Crystal record: Cr2SO6 (P42/mnm)

The starting structure is that of Cr2TeO6 (P42/mnm), with Te replaced by S.

Method
VASP relaxed the atoms and the lattice in PBE+U, with PBE PAW potentials (O, S, Cr_pv), a 520 eV cutoff, Gaussian smearing of 0.05 eV, U = 3.7 eV on Cr d and 5×5×3 k-points along the computed cell's own vectors. r2SCAN was run once at that geometry, with no U, from the same starting spins. Its potential for Cr has the 3p shell in the core. The spins are collinear and spin–orbit coupling is left out, so no moment has an orbital part. An atom's moment is the part within a sphere round it, so the atoms' moments needn't add up to the cell's. In a test, such moments on V to Ni lay typically 0.2 to 0.4 μB from measured ordered moments. In a test, a search of spin orders like the one below ended with antiparallel spins for three in four known antiferromagnets, and with parallel ones for seven in eight ferromagnets.

Computing times, on virtual CPUs of a shared server
Method | k-points | Work | Runs | Total CPU time
PBE+U (VASP) | 5×5×3 | 1 cell of 18 atoms, relaxed | 7 | 21 min
r2SCAN (VASP) | 5×5×3 | 1 cell of 18 atoms, fixed geometry | 1 | 6.9 min
A total includes any relaxation, mostly from another method's geometry, and further runs for band edges, spin states, other properties or references, whose cells and meshes can differ.

The PBE+U formation energy is against the pure elements, each relaxed by the same method but with no U on Cr. It includes the fitted corrections of Wang et al. (2021) that the Materials Project uses: −0.687 eV for each O and −1.999 eV for each Cr. In a test on known compounds, such values lay typically 0.05 eV per atom from measured enthalpies, and over 0.18 in one case of ten. It doesn't show whether the crystal is stable against other compounds.

Structure
The crystal is tetragonal (P42/mnm). Its 18-atom cell in JSON:
{"lattice_angstrom": [[4.4368, 0.0, 0.0], [0.0, 4.4368, 0.0], [0.0, 0.0, 8.5397]], "species": ["O", "O", "O", "O", "O", "O", "O", "O", "O", "O", "O", "O", "S", "S", "Cr", "Cr", "Cr", "Cr"], "fractional": [[0.7264, 0.2736, 0.0], [0.2264, 0.2264, 0.5], [0.7736, 0.7736, 0.5], [0.2736, 0.7264, 0.0], [0.3202, 0.6798, 0.6463], [0.6798, 0.3202, 0.6463], [0.3202, 0.6798, 0.3537], [0.1798, 0.1798, 0.1463], [0.8202, 0.8202, 0.1463], [0.8202, 0.8202, 0.8537], [0.6798, 0.3202, 0.3537], [0.1798, 0.1798, 0.8537], [0.0, 0.0, 0.0], [0.5, 0.5, 0.5], [0.0, 0.0, 0.3372], [0.5, 0.5, 0.1628], [0.5, 0.5, 0.8372], [0.0, 0.0, 0.6628]]}

Spin moments in μB, in the same order of atoms:
PBE+U: 0.00 0.00 0.00 0.00 0.00 0.00 0.00 0.00 0.00 0.00 0.00 0.00 0.00 0.00 2.85 −2.85 2.85 −2.85
r2SCAN: 0.00 0.00 0.00 0.00 0.00 0.00 0.00 0.00 0.00 0.00 0.00 0.00 0.00 0.00 2.74 −2.74 2.74 −2.74

Results
Property | Method and value
Net spin moment of the 18-atom cell | PBE+U gives 0.00 μB, r2SCAN gives 0.00 μB
Formation energy | PBE+U gives −1.782 eV/atom
Volume | PBE+U gives 9.34 Å³ per atom

In PBE+U the state given has antiparallel spins that cancel, and a gap at the computed k-points. Its spins started with sizes of 4 μB on Cr. The crystal was first relaxed from a start with parallel spins, and two other patterns of signs were then tried at that geometry. The lower lay 81 meV per atom of Cr below the first state, so it was relaxed in its turn and is the one given. The first had parallel spins, with a net moment of 12.00 μB for this cell. An order that wasn't tried may lie lower. The relaxation kept the symmetry of the atoms and their starting spins. Any distortions of under 0.02 Å were then averaged out.